Relaxed structures: NaLaTi2O6

One point defect at a time was put into NaLaTi2O6: O vacancy (site 2 of 4); Li interstitial. The perfect cell has 40 atoms. Its lattice was held, and the atoms relaxed.

NaLaTi2O6 (Pmn21), relaxed in r2SCAN:
{"group": "Pmn2_1", "cell": {"a": 7.715, "b": 5.483, "c": 5.454}, "sites": [["La", "2a", 0, 0.7257, 0.503], ["Na", "2a", 0, 0.2334, 0.9967], ["O", "2a", 0, 0.258, 0.4348], ["O", "2a", 0, 0.7586, 0.0525], ["O", "4b", 0.2194, 0.4735, 0.7662], ["O", "4b", 0.2201, 0.9708, 0.7129], ["Ti", "4b", 0.2481, 0.2456, 0.5042]]}

NaLaTi2O6 (Pmn21), relaxed in PBEsol:
{"group": "Pmn2_1", "cell": {"a": 7.685, "b": 5.463, "c": 5.428}, "sites": [["La", "2a", 0, 0.7212, 0.5035], ["Na", "2a", 0, 0.2332, 0.9962], ["O", "2a", 0, 0.2596, 0.4341], ["O", "2a", 0, 0.7592, 0.0558], ["O", "4b", 0.2183, 0.9681, 0.711], ["O", "4b", 0.2189, 0.4729, 0.7673], ["Ti", "4b", 0.2483, 0.2447, 0.5038]]}

A neutral O vacancy (site 2 of 4) in NaLaTi2O6 (Pmn21), 40-atom cell, spin-polarized, relaxed in r2SCAN:
39
Lattice="0 5.4827 -5.4538 0 -5.4827 -5.4538 -7.7148 0 -5.4538" pbc="T T T"
O -6.114 0.112 -12.36
O -6.031 -2.647 -12.198
O -6.089 2.822 -12.172
O -3.858 1.389 -11.298
Ti -5.658 1.362 -10.98
Ti -5.817 -4.116 -10.916
La -3.868 -1.444 -10.888
O -5.637 -0.08 -9.68
O -2.191 -0.097 -9.663
O -2.117 -2.851 -9.488
O -5.508 -2.833 -9.473
O -5.598 2.632 -9.488
O -2.207 2.65 -9.473
O 0 -1.411 -8.548
Na -3.822 -4.196 -8.255
Na -3.892 1.286 -8.255
Ti -5.809 -1.357 -8.194
Ti -1.907 -1.372 -8.203
La 0 1.467 -8.18
Ti -5.808 4.111 -8.203
O -3.858 -1.318 -7.856
O -3.856 4.165 -7.856
O -6.053 0.104 -6.937
O -1.601 0.112 -6.906
O -1.684 -2.647 -6.744
O -1.626 2.822 -6.718
O -3.856 1.389 -5.844
Ti -1.898 -4.116 -5.462
Na 0 -1.355 -5.51
Ti -2.057 1.362 -5.526
Na 0 4.242 -5.51
La -3.847 -1.444 -5.434
O 0 -4.132 -5.14
O -5.524 -0.097 -4.209
O -2.077 -0.08 -4.227
O 0 -1.436 -3.086
Ti -1.906 -1.357 -2.74
La 0 1.452 -2.714
O -1.662 0.104 -1.483

A neutral O vacancy (site 2 of 4) in NaLaTi2O6 (Pmn21), 40-atom cell, spin-polarized, relaxed in PBEsol:
39
Lattice="0 5.4634 -5.4281 0 -5.4634 -5.4281 -7.6849 0 -5.4281" pbc="T T T"
O -6.102 0.126 -12.316
O -6.015 -2.631 -12.131
O -6.074 2.818 -12.108
O -3.84 1.399 -11.254
Ti -5.795 -4.106 -10.86
Ti -5.622 1.353 -10.932
La -3.854 -1.46 -10.83
O -5.612 -0.092 -9.653
O -2.198 -0.11 -9.631
O -2.099 -2.853 -9.442
O -5.483 -2.832 -9.42
O -5.586 2.611 -9.442
O -2.201 2.631 -9.42
O 0 -1.415 -8.513
Na -3.805 -4.186 -8.217
Ti -1.899 -1.364 -8.163
Ti -5.786 -1.349 -8.155
Na -3.88 1.278 -8.217
Ti -5.786 4.1 -8.163
La 0 1.488 -8.14
O -3.842 -1.316 -7.81
O -3.842 4.147 -7.81
O -6.033 0.117 -6.915
O -1.582 0.126 -6.888
O -1.67 -2.631 -6.703
O -1.611 2.818 -6.68
O -3.844 1.399 -5.825
Na 0 -1.34 -5.48
Ti -2.062 1.353 -5.504
Na 0 4.227 -5.48
Ti -1.89 -4.106 -5.432
La -3.831 -1.46 -5.402
O 0 -4.126 -5.11
O -5.487 -0.11 -4.203
O -2.073 -0.092 -4.225
O 0 -1.434 -3.074
Ti -1.899 -1.349 -2.726
La 0 1.476 -2.666
O -1.652 0.117 -1.487

A neutral Li interstitial in NaLaTi2O6 (Pmn21), 40-atom cell, spin-polarized, relaxed in r2SCAN:
41
Lattice="0 5.4827 -5.4538 0 -5.4827 -5.4538 -7.7148 0 -5.4538" pbc="T T T"
Ti -5.844 -1.343 -13.617
O -6.122 0.172 -12.402
O -6.051 -2.551 -12.099
O -6.057 2.925 -12.086
O -3.901 1.402 -11.179
Na -7.517 4.652 -11.238
Ti -5.785 -4.057 -10.867
La -3.887 -1.459 -10.862
Ti -5.842 1.369 -10.875
Ti -1.984 1.352 -10.831
O -2.142 -0.192 -9.717
O -5.615 -0.143 -9.686
O -5.559 -2.856 -9.368
O -5.553 2.612 -9.374
O -2.244 -2.912 -9.337
O -2.177 2.565 -9.303
O -0.053 -1.506 -8.599
Ti -5.8 -1.325 -8.17
Na -3.929 1.262 -8.176
La -0.011 1.546 -8.15
Na -3.886 -4.234 -8.145
Ti -1.988 -1.384 -8.087
Ti -1.962 4.117 -8.096
O -3.875 -1.273 -7.825
O -3.895 4.188 -7.832
O -5.977 0.215 -6.969
O -1.678 0.201 -6.98
O -1.749 -2.533 -6.602
O -1.669 2.99 -6.525
O -3.872 1.437 -5.776
La -3.945 -1.543 -5.372
Na -0.019 -1.254 -5.406
Ti -2.04 1.235 -5.426
O -0.019 -4.111 -5.147
O -0.065 1.408 -5.036
Li -0.763 3.172 -4.755
O -2.206 -0.204 -4.259
O -5.605 -0.12 -4.225
O -0.028 -1.363 -2.969
La -0.003 1.474 -2.604
O -1.747 0.212 -1.515

A neutral Li interstitial in NaLaTi2O6 (Pmn21), 40-atom cell, spin-polarized, relaxed in PBEsol:
41
Lattice="0 5.4634 -5.4281 0 -5.4634 -5.4281 -7.6849 0 -5.4281" pbc="T T T"
Ti -5.821 -1.333 -13.553
O -6.107 0.184 -12.356
O -6.03 -2.536 -12.037
O -6.036 2.918 -12.026
Na -7.483 4.639 -11.19
O -3.887 1.401 -11.125
Ti -5.761 -4.043 -10.815
La -3.869 -1.473 -10.808
Ti -1.976 1.344 -10.778
Ti -5.822 1.362 -10.823
O -5.583 -0.156 -9.654
O -2.138 -0.208 -9.682
O -5.535 -2.85 -9.318
O -2.242 -2.91 -9.29
O -5.534 2.598 -9.327
O -2.168 2.55 -9.256
O -0.053 -1.507 -8.557
Na -3.874 -4.217 -8.103
Ti -5.776 -1.316 -8.132
Na -3.91 1.261 -8.137
La -0.01 1.565 -8.109
Ti -1.956 4.107 -8.057
Ti -1.978 -1.376 -8.048
O -3.86 -1.268 -7.776
O -3.88 4.171 -7.786
O -1.662 0.211 -6.961
O -5.955 0.229 -6.949
O -1.741 -2.525 -6.566
O -1.659 2.98 -6.493
O -3.858 1.443 -5.753
Na -0.02 -1.247 -5.381
Ti -2.031 1.227 -5.399
La -3.931 -1.557 -5.345
O -0.019 -4.096 -5.114
O -0.067 1.393 -5
Li -0.766 3.161 -4.73
O -2.21 -0.22 -4.249
O -5.572 -0.13 -4.216
O -0.028 -1.358 -2.957
La -0.002 1.487 -2.583
O -1.737 0.221 -1.519
